Monoclinic BaSr7Pb16 from first principles

BaSr7Pb16 was built from BaSi2 (Pnma) by replacing 87.5% of the Ba by Sr in an ordered pattern, then replacing Si by Pb.

Method
Structure relaxed by PBEsol in our DFT code. Also run on that structure: r2SCAN (VASP). Relaxed separately: the machine-learned potential PET-OMat-S.

Computing times, on virtual CPUs of a shared AMD EPYC server
Method | k-points | One run
PBEsol (our DFT code) | 3×4×3 | 2.1 min on 2 CPUs
r2SCAN (VASP) | 3×4×3 | not given
MGGAC (VASP) | 3×4×3 | not given
PET-OMat-S | n/a | under 1 s on 1 CPU
One run is the wall time to compute the 24-atom cell from scratch, at fixed geometry with those k-points, plus any analysis of its bands, orbitals and charges, which differs between methods.

The density of states is a broadened average over interpolated bands, and can be 20% or more from the value at the Fermi level itself.

Structure
The crystal is monoclinic (Pm). Its primitive cell in extended XYZ format, in Å:
24
Lattice="9.3775 0 -0.0535 0 7.1075 0 -0.0698 0 11.8433" pbc="T T T"
Pb 6.177 1.777 11.038
Pb 3.2 5.331 0.749
Pb 7.746 5.331 5.104
Pb 1.555 1.777 6.753
Pb 8.998 1.777 1.539
Pb 0.238 5.331 10.189
Pb 4.995 5.331 7.415
Pb 4.372 1.777 4.362
Pb 6.231 0.145 1.834
Pb 2.995 6.966 9.943
Pb 7.734 6.968 7.743
Pb 1.629 0.183 4.078
Pb 1.629 3.371 4.078
Pb 7.734 3.694 7.743
Pb 2.995 3.696 9.943
Pb 6.231 3.409 1.834
Sr 4.809 1.777 7.814
Sr 4.507 5.331 3.986
Sr 0.058 1.777 9.985
Sr 7.869 1.777 4.805
Sr 1.481 5.331 6.958
Sr 6.127 5.331 10.683
Sr 3.128 1.777 1.079
Ba 9.254 5.331 1.823

Stability
At 0 K, PET-OMat-S finds no imaginary vibration in a supercell of 48 atoms.

Properties
Property | Method and value
Formation energy (eV/atom) | PBEsol gives −0.427, PET-OMat-S gives −0.394
Volume per atom (Å³) | PBEsol gives 32.89, PET-OMat-S gives 34.87
Bulk modulus (GPa) | PET-OMat-S gives 27
Density of states within 0.4 eV of E_F (states/eV per atom) | PBEsol gives 0.45, r2SCAN gives 0.38

It has no band gap in PBEsol, and the states at the Fermi level are mainly Pb p.